Relaxed structures: NbTi3O8

A uniaxial stress strained NbTi3O8 along [100]. Positive strain is tensile. Indices refer to the conventional cell of the ordered crystal (C2/m). On the tetragonal axes of the simpler crystal in which Ti and Nb aren't told apart, [100] is of the type <100>. The atoms and the rest of the lattice relaxed, so that the only stress is the imposed one.

NbTi3O8 (C2/m), -2.4% uniaxial strain along [100], spin-polarized, relaxed in PBE (Quantum ESPRESSO):
{"group": "C2/m", "cell": {"a": 9.187, "b": 6.001, "c": 4.773, "beta": 90.45}, "sites": [["Nb", "2c", 0, 0, 0.5], ["O", "4i", 0.1483, 0, 0.8137], ["O", "4i", 0.1495, 0.5, 0.8108], ["O", "8j", 0.1026, 0.2514, 0.3099], ["Ti", "2d", 0, 0.5, 0.5], ["Ti", "4e", 0.25, 0.25, 0]]}

NbTi3O8 (C2/m), -1.2% uniaxial strain along [100], spin-polarized, relaxed in PBE (Quantum ESPRESSO):
{"group": "C2/m", "cell": {"a": 9.3, "b": 5.992, "c": 4.741, "beta": 90.47}, "sites": [["Nb", "2c", 0, 0, 0.5], ["O", "4i", 0.1502, 0, 0.8101], ["O", "4i", 0.1513, 0.5, 0.8076], ["O", "8j", 0.1007, 0.2514, 0.3063], ["Ti", "2d", 0, 0.5, 0.5], ["Ti", "4e", 0.25, 0.25, 0]]}

NbTi3O8 (C2/m), +1.2% uniaxial strain along [100], spin-polarized, relaxed in PBE (Quantum ESPRESSO):
{"group": "C2/m", "cell": {"a": 9.526, "b": 5.972, "c": 4.673, "beta": 90.51}, "sites": [["Nb", "2c", 0, 0, 0.5], ["O", "4i", 0.1537, 0, 0.8029], ["O", "4i", 0.1547, 0.5, 0.8011], ["O", "8j", 0.097, 0.2513, 0.2991], ["Ti", "2d", 0, 0.5, 0.5], ["Ti", "4e", 0.25, 0.25, 0]]}

NbTi3O8 (C2/m), +2.4% uniaxial strain along [100], spin-polarized, relaxed in PBE (Quantum ESPRESSO):
{"group": "C2/m", "cell": {"a": 9.639, "b": 5.961, "c": 4.64, "beta": 90.54}, "sites": [["Nb", "2c", 0, 0, 0.5], ["O", "4i", 0.1551, 0, 0.7998], ["O", "4i", 0.1562, 0.5, 0.7984], ["O", "8j", 0.0955, 0.2513, 0.2961], ["Ti", "2d", 0, 0.5, 0.5], ["Ti", "4e", 0.25, 0.25, 0]]}

NbTi3O8 (C2/m), +2.4% uniaxial strain along [100], other dimensions held, spin-polarized, relaxed in PBE (Quantum ESPRESSO):
{"group": "C2/m", "cell": {"a": 9.639, "b": 5.982, "c": 4.707, "beta": 90.5}, "sites": [["Nb", "2c", 0, 0, 0.5], ["O", "4i", 0.1538, 0, 0.803], ["O", "4i", 0.1554, 0.5, 0.8024], ["O", "8j", 0.0963, 0.2511, 0.3003], ["Ti", "2d", 0, 0.5, 0.5], ["Ti", "4e", 0.25, 0.25, 0]]}
